Cu2Rh2Al7 (C2/m)

This crystal was derived from Fe2Co2Al7 (C2/m) by replacing Fe by Cu, then replacing Co by Rh.

The geometry is from r2SCAN (VASP, 500 eV cutoff) under symmetry constraints. Values from the machine-learned potential PET-OMat-S follow a separate relaxation.

Computing times, on virtual CPUs of a shared Intel Xeon server
Method | k-points | One run
r2SCAN (VASP) | 8×8×5 | not given
r2SCAN (GPAW) | 8×8×5 | 4.4 min on 8 CPUs
MS-PBEl (VASP) | 8×8×5 | not given
PET-OMat-S | n/a | under 1 s on 1 CPU
One run is the wall time to compute the 11-atom cell from scratch, at fixed geometry with those k-points, plus any analysis of its bands, orbitals and charges, which differs between methods.

The density of states is a broadened average over interpolated bands, and can be 20% or more from the value at the Fermi level itself.

data_Cu2Rh2Al7
_symmetry_space_group_name_H-M 'C2/m'
_symmetry_Int_Tables_number 12
_cell_length_a 6.11
_cell_length_b 7.659
_cell_length_c 6.759
_cell_angle_alpha 90
_cell_angle_beta 102.11
_cell_angle_gamma 90
loop_
_atom_site_label
_atom_site_fract_x
_atom_site_fract_y
_atom_site_fract_z
Al1 0 0 0.5
Al2 0.8338 0 0.09
Al3 0.282 0.1972 0.3072
Cu1 0.6108 0 0.3644
Rh1 0 0.2939 0

Formation energy (eV/atom): r2SCAN gives −0.539, PET-OMat-S gives −0.490
Volume per atom (Å³): r2SCAN gives 14.06, PET-OMat-S gives 14.50
Bulk modulus (GPa): PET-OMat-S gives 119
Density of states within 0.4 eV of E_F (states/eV per atom): r2SCAN gives 0.25

It has no band gap in r2SCAN.

At 0 K, PET-OMat-S finds no imaginary vibration in a supercell of 44 atoms.